Computed properties of BeZrIrAl (F-43m)

BeZrIrAl was derived from MgZrIrAl (F-43m) by replacing Mg by Be.

Method
Structure relaxed by r2SCAN in the program VASP. Relaxed separately: the hybrid HSE06 (VASP), PBEsol (VASP) and the machine-learned potential MACE-MPA-0.

Computing times, on virtual CPUs of a shared Intel Xeon server
Method | k-points | One run
r2SCAN (VASP) | 8×8×8 | not given
r2SCAN (GPAW) | 8×8×8 | 50 s on 2 CPUs
PBEsol (VASP) | 8×8×8 | not given
rSCAN (GPAW) | 8×8×8 | 51 s on 2 CPUs
mTASK (VASP) | 8×8×8 | not given
HSE06 (VASP) | 4×4×4 | not given
HSEsol (VASP) | 4×4×4 | not given
MACE-MPA-0 | n/a | under 1 s on 1 CPU
One run is the wall time to compute the 4-atom cell from scratch, at fixed geometry with those k-points, plus any analysis of its bands, orbitals and charges, which differs between methods. Semilocal runs correct the energies, forces and stresses of HSE06 (VASP) and HSEsol (VASP) for a coarse k-mesh, and a single run's time leaves them out.

Spin-orbit coupling is left out of the properties listed below, though the crystal holds Ir. The HSE06 k-mesh is coarse, which can put its gap about 0.1 eV off.

Properties
Band gap (eV): r2SCAN gives 0.55, HSE06 gives 0.85, PBEsol gives 0.51
Formation energy (eV/atom): r2SCAN gives −0.700, HSE06 gives −0.760, PBEsol gives −0.625, MACE-MPA-0 gives −0.572
Volume per atom (Å³): r2SCAN gives 14.92, HSE06 gives 14.78, PBEsol gives 14.70, MACE-MPA-0 gives 14.94
Bulk modulus (GPa): r2SCAN gives 176, PBEsol gives 176, MACE-MPA-0 gives 180
Harmonic-mean electron mass (m_e): r2SCAN gives 1.308, HSE06 gives 1.268, PBEsol gives 1.412
Harmonic-mean hole mass (m_e): r2SCAN gives 0.47, HSE06 gives 0.44, PBEsol gives 0.49

In r2SCAN the gap is indirect; the valence edge is mainly Ir d and Zr d; the conduction edge is mainly Ir d.

Stability
At 0 K, PBEsol finds no imaginary vibration at the zone centre, though MACE-MPA-0 finds it unstable, with imaginary vibration in a supercell of 32 atoms (down to 46i cm⁻¹).

Structure
data_BeZrIrAl
_symmetry_space_group_name_H-M 'F-43m'
_symmetry_Int_Tables_number 216
_cell_length_a 6.203
_cell_length_b 6.203
_cell_length_c 6.203
_cell_angle_alpha 90
_cell_angle_beta 90
_cell_angle_gamma 90
loop_
_atom_site_label
_atom_site_fract_x
_atom_site_fract_y
_atom_site_fract_z
Be1 0 0 0
Al1 0.25 0.25 0.75
Zr1 0.25 0.25 0.25
Ir1 0 0 0.5